Relaxed structures: Y2SrTiO6

Hydrostatic pressure was applied to Y2SrTiO6. The atoms and the lattice relaxed at each pressure.

Y2SrTiO6 (R32), at 2 GPa, relaxed in PBEsol (Quantum ESPRESSO):
{"group": "R32", "cell": {"a": 5.791, "c": 14.725}, "sites": [["O", "9d", 0, 0.3998, 0], ["O", "9e", 0, 0.6874, 0.5], ["Sr", "3a", 0, 0, 0], ["Ti", "3b", 0, 0, 0.5], ["Y", "6c", 0, 0, 0.2534]]}

Y2SrTiO6 (R32), at 4 GPa, relaxed in PBEsol (Quantum ESPRESSO):
{"group": "R32", "cell": {"a": 5.772, "c": 14.55}, "sites": [["O", "9d", 0, 0.3995, 0], ["O", "9e", 0, 0.6866, 0.5], ["Sr", "3a", 0, 0, 0], ["Ti", "3b", 0, 0, 0.5], ["Y", "6c", 0, 0, 0.2527]]}

Y2SrTiO6 (R32), at 8 GPa, relaxed in PBEsol (Quantum ESPRESSO):
{"group": "R32", "cell": {"a": 5.739, "c": 14.24}, "sites": [["O", "9d", 0, 0.399, 0], ["O", "9e", 0, 0.6853, 0.5], ["Sr", "3a", 0, 0, 0], ["Ti", "3b", 0, 0, 0.5], ["Y", "6c", 0, 0, 0.2514]]}
